Crystal record: InSnAu4Sb2Bi4 (Pm)

This crystal was derived from InAu2SbBi2 (R3m; itself made from AuIn2 by substitution) by replacing 50% of the In by Sn in an ordered pattern.

We optimised the atoms and lattice with plane-wave PBEsol in our DFT code, keeping the symmetry. For comparison we relaxed it with the hybrid HSE06 (our DFT code).

Computing times, on virtual CPUs of a shared AMD EPYC server
Method | k-points | One run
PBEsol (our DFT code) | 9×5×5 | 2.5 min on 2 CPUs
HSE06 (our DFT code) | 9×5×5 | 3.4 min on 16 CPUs
HSEsol (our DFT code) | 9×5×5 | 3.4 min on 16 CPUs
One run is the wall time to compute the 12-atom cell from scratch, at fixed geometry with those k-points, plus any analysis of its bands, orbitals and charges, which differs between methods.

PBEsol: This metal's shear constants change too much with the k-mesh or smearing to give. HSE06 tends to make a metal's bands too wide and its moments too large, so a GGA is often nearer to measurement. The density of states is a broadened average over interpolated bands, and can be 20% or more from the value at the Fermi level itself. The k-mesh alone changes the proportions of a cell here by 0.8%, so axial ratios and single lattice constants are uncertain by about that much. A review of the runs doubts the density of states from HSE06 (our DFT code) and HSEsol (our DFT code), as this method may have relaxed the cell to another structure than the given one.

data_InSnAu4Sb2Bi4
_symmetry_space_group_name_H-M 'Pm'
_symmetry_Int_Tables_number 6
_cell_length_a 8.2
_cell_length_b 4.737
_cell_length_c 8.651
_cell_angle_alpha 90
_cell_angle_beta 108.42
_cell_angle_gamma 90
loop_
_atom_site_label
_atom_site_fract_x
_atom_site_fract_y
_atom_site_fract_z
Sn1 0.3745 0.5 0.6245
In1 0.8747 0 0.6239
Sb1 0.6258 0 0.8732
Sb2 0.1222 0.5 0.8714
Au1 0.9923 0 0.9754
Au2 0.4919 0.5 0.9767
Au3 0.5068 0 0.5195
Au4 0.0064 0.5 0.5211
Bi1 0.6268 0.5 0.3766
Bi2 0.1235 0 0.3745
Bi3 0.3779 0 0.1315
Bi4 0.8773 0.5 0.1318

Formation energy (eV/atom): PBEsol gives −0.056, HSE06 gives −0.014
Volume per atom (Å³): PBEsol gives 26.57, HSE06 gives 27.22
Bulk modulus (GPa): PBEsol gives 75
Density of states within 0.4 eV of E_F (states/eV per atom): PBEsol gives 0.38, HSE06 gives 0.34

It has no band gap in PBEsol. It has none in HSE06 or HSEsol either. The machine-learned potential MACE-MPA-0 disagrees on the bulk modulus, giving 51 GPa. r2SCAN in our DFT code has no result, as its relaxation didn't settle in 14 steps. r2SCAN in the program VASP has no result, as its relaxation didn't settle in 14 steps.

At 0 K, the machine-learned potential MACE-MPA-0 finds no imaginary vibration in a supercell of 24 atoms.